Monoclinic BaW2O6 from first principles

The starting structure is a calculated one from the Alexandria database (agm005709843).

We optimised the atoms and lattice with plane-wave HSE06 in our DFT code, keeping the symmetry. For comparison we relaxed it with r2SCAN (our DFT code), the hybrid HISS+SOC (our DFT code) and the machine-learned potential PET-MAD-S 1.6.

Computing times, on virtual CPUs of a shared AMD EPYC server
Method | k-points | One run
HSE06 (our DFT code) | 5×5×4 | 50 s on 2 CPUs
r2SCAN (our DFT code) | 8×8×6 | 87 s on 1 CPU
r2SCAN (our DFT code, second run) | 8×8×6 | 41 s on 1 CPU
OFR2 (VASP) | 8×8×6 | not given
HISS+SOC (our DFT code) | 3×3×3 | 3.5 min on 2 CPUs
PET-MAD-S 1.6 | n/a | under 1 s on 1 CPU
One run is the wall time to compute the 9-atom cell from scratch, at fixed geometry with those k-points, plus any analysis of its bands, orbitals and charges, which differs between methods. Semilocal runs correct the energies, forces and stresses of HSE06 (our DFT code) and HISS+SOC (our DFT code) for a coarse k-mesh, and a single run's time leaves them out.

HISS is a doubly range-separated hybrid on PBE, with exact exchange only at middle range.

The crystal is monoclinic (C2/m). Its primitive cell in POSCAR format:
BaW2O6
1.0
2.5441 -4.4289 -0.0777
2.5441 4.4289 -0.0777
-0.3313 0 6.0314
O Ba W
6 1 2
Direct
0.3783 0.3783 0.7159
0.6217 0.6217 0.2841
0.0019 0.377 0.3239
0.9981 0.623 0.6761
0.623 0.9981 0.6761
0.377 0.0019 0.3239
0 0 0
0.644 0.356 0.5
0.356 0.644 0.5

At 0 K, HSE06 finds no imaginary vibration at the zone centre.

Band gap (eV): HSE06 gives 2.50, r2SCAN gives 1.59, HISS+SOC gives 3.00
Formation energy (eV/atom): HSE06 gives −2.374, r2SCAN gives −2.551
Volume per atom (Å³): HSE06 gives 15.08, r2SCAN gives 15.14, HISS+SOC gives 14.92, PET-MAD-S 1.6 gives 15.15
Bulk modulus (GPa): HISS+SOC gives 112, PET-MAD-S 1.6 gives 105
Shear modulus (GPa): HISS+SOC gives 48, PET-MAD-S 1.6 gives 42
Debye temperature from elasticity (K): HISS+SOC gives 344, PET-MAD-S 1.6 gives 322
Highest phonon at Γ (cm⁻¹): HSE06 gives 788, r2SCAN gives 769, HISS+SOC gives 814, PET-MAD-S 1.6 gives 765

In HSE06 the gap is indirect.